Mn5Co2Ni5 (C2/m)

This crystal was built from Fe5Co2Ni5 (C2/m) by replacing Fe by Mn.

How was it computed?
Structure relaxed by PBEsol in a DFT program. Relaxed separately: the machine-learned potential PET-OMat-S.

Computing times, on virtual CPUs of a shared AMD EPYC server
Method | k-points | One run
PBEsol | 9×9×5 | 2.2 min on 2 CPUs
PET-OMat-S | n/a | under 1 s on 1 CPU
One run is the wall time to compute the 12-atom cell from scratch, at fixed geometry with those k-points, plus any analysis of its bands, orbitals and charges, which differs between methods.

The formation energy's elemental references include antiferromagnetic fcc Mn. The spins were started parallel, and another order may lie lower.

Where are the atoms?
The crystal is monoclinic (C2/m). Its primitive cell in fractional coordinates:
a, b, c = 5.635, 5.635, 7.671 Å; α, β, γ = 115.58°, 115.58°, 36.92°
Mn 0 0 0
Mn 0.0767 0.0767 0.7462
Mn 0.9233 0.9233 0.2538
Mn 0.2416 0.2416 0.2516
Mn 0.7584 0.7584 0.7484
Co 0.1705 0.1705 0.5073
Co 0.8295 0.8295 0.4927
Ni 0.5 0.5 0.5
Ni 0.334 0.334 0.0011
Ni 0.666 0.666 0.9989
Ni 0.417 0.417 0.7487
Ni 0.583 0.583 0.2513

What does the calculation predict?
Property | Method and value
Formation energy (eV/atom) | PET-OMat-S gives −0.001
Volume per atom (Å³) | PET-OMat-S gives 11.24
Bulk modulus (GPa) | PET-OMat-S gives 164

r2SCAN in a DFT program has no result, as it relaxes the crystal to another structure. The hybrid HSE06 in a DFT program has no result, as its electronic state failed the program's own checks.

What is known of its stability?
At 0 K, PET-OMat-S finds no imaginary vibration in a supercell of 48 atoms.